Tetragonal Y6Cu2Zn3Ag from first principles

This crystal was modelled from Y3CuZn2 (P4/mmm) by replacing 25% of the Zn by Ag in an ordered pattern.

The DFT code relaxed the cell in r2SCAN, with the DFT code's soft PAW datasets, plane waves to 500 eV, Gaussian smearing of 0.1 eV. A copy was also relaxed with PBEsol and the machine-learned potential PET-OMAD-S.

Computing times, on virtual CPUs of a shared AMD EPYC server
Method | k-points | One run
r2SCAN | 6×6×6 | 2.3 min on 1 CPU
PBEsol | 6×6×6 | 89 s on 1 CPU
r2SCAN+D3(BJ) | 6×6×6 | 95 s on 1 CPU
PET-OMAD-S | n/a | under 1 s on 1 CPU
One run is the wall time to compute the 12-atom cell from scratch, at fixed geometry with those k-points, plus any analysis of its bands, orbitals and charges, which differs between methods.

The density of states is a broadened average over interpolated bands, and can be 20% or more from the value at the Fermi level itself.

Property | Method and value
Formation energy (eV/atom) | r2SCAN gives −0.335, PBEsol gives −0.306, PET-OMAD-S gives −0.312
Volume per atom (Å³) | r2SCAN gives 22.22, PBEsol gives 21.43, PET-OMAD-S gives 21.46
Bulk modulus (GPa) | r2SCAN gives 69, PBEsol gives 72, PET-OMAD-S gives 66
Density of states within 0.4 eV of E_F (states/eV per atom) | r2SCAN gives 0.72, PBEsol gives 0.86
Shear modulus (GPa) | r2SCAN gives 34, PBEsol gives 34, PET-OMAD-S gives 30

It has no band gap in r2SCAN.

At 0 K, PBEsol finds no imaginary vibration at the zone centre.

The crystal is tetragonal (I4mm). Its primitive cell in POSCAR format:
Y6Cu2Zn3Ag
1.0
-3.5279 3.5279 0
-3.5279 -3.5279 0
3.5279 0 10.7108
Cu Ag Zn Y
2 1 3 6
Direct
0.2525 0.7525 0.505
0.7507 0.2507 0.5015
0.0829 0.5829 0.1658
0.5841 0.0841 0.1682
0.415 0.915 0.8299
0.915 0.415 0.8299
0.9982 0.9982 0.9963
0.4982 0.4982 0.9963
0.1715 0.1715 0.343
0.6715 0.6715 0.343
0.3303 0.3303 0.6605
0.8303 0.8303 0.6605